Crystal record: CrFe4Pt (F-43m)

This crystal was modelled from NbFe4Pd (F-43m) by replacing Nb by Zr, then replacing Zr by Cr, then replacing Pd by Pt.

How was it computed?
Our DFT code relaxed the cell in r2SCAN, with our DFT code's soft PAW datasets, plane waves to 500 eV, Gaussian smearing of 0.1 eV. A copy was also relaxed with the hybrid HSE06 (our DFT code) and the machine-learned potential PET-OMat-S.

Computing times, on virtual CPUs of a shared AMD EPYC server
Method | k-points | One run
r2SCAN (our DFT code) | 10×10×10 | 93 s on 1 CPU
r2SCAN (VASP) | 10×10×10 | not given
r2SCAN+rVV10 (our DFT code) | 10×10×10 | 74 s on 1 CPU
mBEEF (VASP) | 10×10×10 | not given
HSE06 (our DFT code) | 8×8×8 | 58 s on 12 CPUs
HSEsol (our DFT code) | 8×8×8 | 54 s on 12 CPUs
PET-OMat-S | n/a | under 1 s on 1 CPU
PBEsol+DMFT (w2dynamics) | 16×16×16 | not given
One run is the wall time to compute the 6-atom cell from scratch, at fixed geometry with those k-points, plus any analysis of its bands, orbitals and charges, which differs between methods. DMFT's k-points and times are for primitive cells, which can have fewer atoms, and one run covers its bands and all the iterations of its loop.

r2SCAN tends to overstate a metal's moments. HSE06 tends to make a metal's bands too wide and its moments too large, so a GGA is often nearer to measurement. Bulk CrFe4Pt was computed with parallel spins. At its relaxed geometry under PBEsol, one antiparallel start ends about 220 meV per magnetic atom higher, and no other order was tried. That test may not hold for r2SCAN, which finds much larger moments.

What does the calculation predict?
Property | r2SCAN | HSE06 | PET-OMat-S
Formation energy (eV/atom) | 0.114 | 0.013 | −0.039
Spin moment per atom (μB) | 2.56 | 2.72 | n/a
Volume per atom (Å³) | 13.25 | 13.77 | 12.47
Bulk modulus (GPa) | n/a | 147 | 146

It has no band gap in r2SCAN, and the states at the Fermi level are mainly Fe d and Cr d. It has none in HSE06 or HSEsol either. All-electron PBEsol in the program FLEUR has no result, as it didn't converge within the allowed steps. Dynamical mean-field theory (PBEsol+DMFT in w2dynamics; U = 4.5 eV and J = 0.7 eV on Cr d; U = 6.6 eV and J = 0.82 eV on Fe d) describes the paramagnet at 600 K. Such results depend on U and J. The paramagnet is a bad metal, in which d electrons of Fe and Cr scatter too strongly to form quasiparticles, so it has no mass enhancement. It has unscreened d moments of up to 3.9 μB.

What is known of its stability?
At 0 K, r2SCAN finds no imaginary vibration at the zone centre. In r2SCAN it is unstable against its elements.

Where are the atoms?
The crystal is cubic (F-43m). Its primitive cell in extended XYZ format, in Å:
6
Lattice="0 3.4126 3.4126 3.4126 0 3.4126 3.4126 3.4126 0" pbc="T T T"
Fe 4.27 2.555 4.27
Fe 4.27 4.27 2.555
Fe 2.555 2.555 2.555
Fe 2.555 4.27 4.27
Cr 0 0 0
Pt 5.119 5.119 5.119